Crystal record: Ba2SrCaC4O12 (Pm)

This crystal was built from BaCaC2O6 (P21) by replacing 50% of the Ca by Sr in an ordered pattern.

Our DFT code relaxed the cell in HSE06, with our DFT code's soft PAW datasets, plane waves to 420 eV, Gaussian smearing of 0.02 eV, and energies, forces and stresses corrected to twice the k-points along each axis by r2SCAN's change. A copy was also relaxed with r2SCAN (our DFT code) and the machine-learned potential MACE-MPA-0+D3(BJ).

Computing times, on virtual CPUs of a shared Intel Xeon server
Method | k-points | One run
HSE06 (our DFT code) | 3×3×2 | 5.3 min on 1 CPU
r2SCAN (our DFT code) | 4×5×3 | 2.7 min on 2 CPUs
r2SCAN+rVV10 (our DFT code) | 4×5×3 | 1.8 min on 2 CPUs
HLE17 (VASP) | 4×5×3 | not given
B1WC (VASP) | 2×3×2 | not given
HSE06+BSE (VASP) | 3×4×3 | not given
MACE-MPA-0+D3(BJ) | n/a | 1.3 s on 1 CPU
One run is the wall time to compute the 20-atom cell from scratch, at fixed geometry with those k-points, plus any analysis of its bands, orbitals and charges, which differs between methods. Semilocal runs correct the energies, forces and stresses of HSE06 (our DFT code) for a coarse k-mesh, and a single run's time leaves them out. The time of a method with +BSE in its name includes its semilocal bands and screening, but not the run whose gap it borrows.

The formation energy's elemental references include diamond-cubic C. The HSE06 k-mesh is coarse, which can put its gap about 0.05 eV off.

Property | HSE06 | r2SCAN | MACE-MPA-0+D3(BJ)
Band gap (eV) | 6.49 | 5.35 | n/a
Formation energy (eV/atom) | −2.360 | −2.458 | −2.494
Volume per atom (Å³) | 14.16 | 13.98 | 14.17
Bulk modulus (GPa) | n/a | n/a | 56

Excitons were added by the Bethe-Salpeter equation (HSE06+BSE, in VASP), on PBEsol bands moved rigidly to the gap of HSE06. In tests, such excitons' binding energies lay up to 35% above those of published calculations. The ions are held still. In a polar crystal their screening weakens the real binding, at times severalfold if it is well under 1 eV. The equation's k-mesh and limited bands can put its refractive index 5% off, or 10% near the absorption edge. HSE06's gap is often 1 to 3 eV too narrow in a wide-gap crystal, and about 1 eV in a thin film, which puts the excitons too low by as much, and an index up to 15% too high. In HSE06+BSE, the lowest direct exciton's binding energy is 2.53 eV and the mean refractive index at 589 nm is 1.74. The binding energy counts from the smallest direct gap, and that exciton is dark or weak.

At 0 K, HSE06 finds no imaginary vibration at the zone centre. Its HSE06 energy of mixing from BaCaC2O6 and BaSrC2O6 in the P21/m structure is +3 meV/atom.

The crystal is monoclinic (Pm). Its primitive cell in extended XYZ format, in Å:
20
Lattice="6.6578 0 0.1754 0 5.2733 0 -2.3374 0 8.0058" pbc="T T T"
C 0.246 5.245 4.794
C 4.053 2.608 3.279
C 1.389 5.245 1.083
C 2.945 2.608 7.21
O 0.133 5.245 1.223
O 4.177 2.608 6.955
O -0.295 4.14 5.158
O 4.573 1.501 2.887
O -0.295 1.076 5.158
O 4.573 3.715 2.887
O 2.061 1.07 1.026
O 2.291 3.718 7.315
O 1.271 5.245 4.04
O 3.081 2.608 4.101
O 2.061 4.145 1.026
O 2.291 1.498 7.315
Sr -0.052 2.608 7.08
Ca 4.401 5.245 1.142
Ba 0.588 2.608 2.907
Ba 3.713 5.245 5.226